Relaxed structures: Ge5C3

The amount of N in Ge5C3 was varied, by putting it in place of one C atom in cells of 32 and 16 atoms. In each cell the atoms and the lattice relaxed.

N substituting for C in Ge5C3 (P-43m), 8.33% N, relaxed in PBEsol (GPAW):
{"group": "I-42m", "cell": {"a": 9.703, "c": 9.795}, "sites": [["C", "2a", 0, 0, 0], ["C", "4c", 0, 0.5, 0], ["C", "16j", 0.0008, 0.2502, 0.7513], ["Ge", "8i", 0.1147, 0.1147, 0.3596], ["Ge", "8i", 0.1161, 0.1161, 0.866], ["Ge", "8i", 0.2473, 0.2473, 0.501], ["Ge", "16j", 0.1137, 0.3851, 0.6352], ["N", "2b", 0, 0, 0.5]]}

N substituting for C in Ge5C3 (P-43m), 16.7% N, relaxed in PBEsol (GPAW):
{"group": "I-4m2", "cell": {"a": 6.836, "c": 9.879}, "sites": [["C", "2d", 0, 0.5, 0.75], ["C", "8g", 0.2471, 0.2471, 0], ["Ge", "4e", 0, 0, 0.2542], ["Ge", "8i", 0, 0.2685, 0.8834], ["Ge", "8i", 0, 0.273, 0.3909], ["N", "2c", 0, 0.5, 0.25]]}
